SrZnSi (I41md)

SrZnSi was modelled from SrGaSi (I41md) by replacing Ga by Zn.

How was it computed?
We optimised the atoms and lattice with plane-wave r2SCAN in our DFT code, keeping the symmetry. For comparison we relaxed it with PBEsol (our DFT code).

Computing times, on virtual CPUs of a shared AMD EPYC server
Method | k-points | One run
r2SCAN (our DFT code) | 9×9×9 | 62 s on 1 CPU
PBEsol (our DFT code) | 9×9×9 | 41 s on 1 CPU
rSCAN (GPAW) | 9×9×9 | not given
OFR2 (VASP) | 9×9×9 | not given
HSE06 (our DFT code) | 7×7×7 | 60 s on 4 CPUs
One run is the wall time to compute the 6-atom cell from scratch, at fixed geometry with those k-points, plus any analysis of its bands, orbitals and charges, which differs between methods.

The plasma energy is the unscreened one, from the bands' slopes on the Fermi surface, which was sampled on a fine grid of its own, and not on the k-mesh. It is not the plasmon's energy, which is shifted by transitions between bands. Among metals that have been measured, Drude fits to optical data mostly come within 10% of such values for simple and noble metals. They are up to about 40% lower for transition metals and their compounds, and lower still for strongly correlated ones. The mean over directions is a root mean square, and can be far from the value in any one direction: here the values in the basal plane and along c differ by a factor of up to 3.1. The resistivity is only the part that phonons cause in a perfect, ordered crystal, by the Boltzmann equation with harmonic phonons and no thermal expansion. In tests, half of 74 compounds measured 1.1 to 2 times r2SCAN's value, or 1.2 to 2.1 times PBEsol's, in part from their defects. A quarter measured more, carbides often several times as much, and a few about a third less than was computed. The mean over directions is the inverse of the mean conductivity, and is near a polycrystal's value.

Where are the atoms?
The crystal is tetragonal (I41md). Its primitive cell in POSCAR format:
SrZnSi
1.0
0 -4.3674 0
-4.3674 0 0
2.1837 -2.1837 -7.4258
Si Zn Sr
2 2 2
Direct
0.5841 0.4159 0.8319
0.3341 0.1659 0.3319
0.4158 0.5842 0.1684
0.1658 0.3342 0.6684
0.0001 0.9999 0.9997
0.7501 0.7499 0.4997

What is known of its stability?
At 0 K, r2SCAN finds no imaginary vibration in a supercell of 162 atoms.

What does the calculation predict?
Formation energy (eV/atom): r2SCAN gives −0.437, PBEsol gives −0.390
Volume per atom (Å³): r2SCAN gives 23.61, PBEsol gives 22.85
Resistivity from phonons at 300 K (mean over directions), in μΩ cm: r2SCAN gives 74.1, PBEsol gives 67.5
Drude plasma energy (mean over directions), in eV: r2SCAN gives 2.45, PBEsol gives 2.74

It has no band gap in r2SCAN. It has none in HSE06 either.